Cubic LiIn2Sn from first principles

This crystal was built from LiPd2Sn (Fm-3m) by replacing Pd by In.

Method
Structure relaxed by PBEsol in our DFT code. Relaxed separately: the machine-learned potential MACE-MPA-0, r2SCAN (our DFT code) and rev-vdW-DF2 (VASP).

Computing times, on virtual CPUs of a shared Intel Xeon (Granite Rapids) server
Method | k-points | One run
PBEsol (our DFT code) | 11×11×11 | 28 s on 1 CPU
rev-vdW-DF2 (VASP) | 11×11×11 | not given
r2SCAN (our DFT code) | 11×11×11 | 91 s on 1 CPU
MACE-MPA-0 | n/a | under 1 s on 1 CPU
One run is the wall time to compute the 4-atom cell from scratch, at fixed geometry with those k-points, plus any analysis of its bands, orbitals and charges, which differs between methods.

A machine-learned potential finds that this structure, once disturbed, distorts and gains at least 34 meV per atom. The density of states is a broadened average over interpolated bands, and can be 20% or more from the value at the Fermi level itself. The Fermi velocity is from interpolated bands, which at times puts it 10 to 20% too low.

Structure
Cubic, Fm-3m (No. 225), with a = 7.282 Å
Li 4b (0, 0, 1/2)
In 8c (1/4, 1/4, 1/4)
Sn 4a (0, 0, 0)

Stability
At 0 K, PBEsol finds it unstable against strain.

Properties
Formation energy (eV/atom): PBEsol gives −0.093, MACE-MPA-0 gives −0.092, r2SCAN gives −0.049, rev-vdW-DF2 gives −0.088
Volume per atom (Å³): PBEsol gives 24.14, MACE-MPA-0 gives 25.60, r2SCAN gives 24.85, rev-vdW-DF2 gives 25.13
Density of states at E_F (states/eV per atom): PBEsol gives 0.64, r2SCAN gives 0.62, rev-vdW-DF2 gives 0.65
Highest phonon at Γ (cm⁻¹): PBEsol gives 174, MACE-MPA-0 gives 163, r2SCAN gives 150, rev-vdW-DF2 gives 165
Mean Fermi velocity (10⁵ m/s): PBEsol gives 6.7, r2SCAN gives 7.2, rev-vdW-DF2 gives 6.5

It has no band gap in PBEsol. Local-orbital BLYP in the program SIESTA disagrees on the highest TO phonon at Γ, giving 74 cm⁻¹.